Relaxed structures: Hf2TiNi

In Hf2TiNi, a fraction x of the Hf atoms was replaced by Zr. Every composition used one cell of 8 atoms with 4 of these sites, and the atoms and the lattice relaxed.

Hf2TiNi (P4/mmm), relaxed in PBEsol (Quantum ESPRESSO):
{"group": "P4/mmm", "cell": {"a": 3.105, "c": 7.135}, "sites": [["Hf", "2g", 0, 0, 0.2738], ["Ni", "1d", 0.5, 0.5, 0.5], ["Ti", "1c", 0.5, 0.5, 0]]}

Hf3ZrTi2Ni2 (I4mm), relaxed in PBEsol (Quantum ESPRESSO):
{"group": "I4mm", "cell": {"a": 4.401, "c": 14.288}, "sites": [["Hf", "2a", 0, 0, 0.363], ["Hf", "2a", 0, 0, 0.6372], ["Hf", "2a", 0, 0, 0.8627], ["Ni", "4b", 0, 0.5, 0.2519], ["Ti", "4b", 0, 0.5, 0.4987], ["Zr", "2a", 0, 0, 0.1359]]}

HfZrTiNi (I4/mmm), relaxed in PBEsol (Quantum ESPRESSO):
{"group": "I4/mmm", "cell": {"a": 4.416, "c": 14.26}, "sites": [["Hf", "4e", 0, 0, 0.3629], ["Ni", "4d", 0, 0.5, 0.25], ["Ti", "4c", 0, 0.5, 0], ["Zr", "4e", 0, 0, 0.1364]]}

HfZr3Ti2Ni2 (I4mm), relaxed in PBEsol (Quantum ESPRESSO):
{"group": "I4mm", "cell": {"a": 4.425, "c": 14.283}, "sites": [["Hf", "2a", 0, 0, 0.8625], ["Ni", "4b", 0, 0.5, 0.252], ["Ti", "4b", 0, 0.5, 0.4987], ["Zr", "2a", 0, 0, 0.136], ["Zr", "2a", 0, 0, 0.3636], ["Zr", "2a", 0, 0, 0.6365]]}

Zr2TiNi (P4/mmm), relaxed in PBEsol (Quantum ESPRESSO):
{"group": "P4/mmm", "cell": {"a": 3.139, "c": 7.131}, "sites": [["Ni", "1d", 0.5, 0.5, 0.5], ["Ti", "1c", 0.5, 0.5, 0], ["Zr", "2g", 0, 0, 0.2729]]}
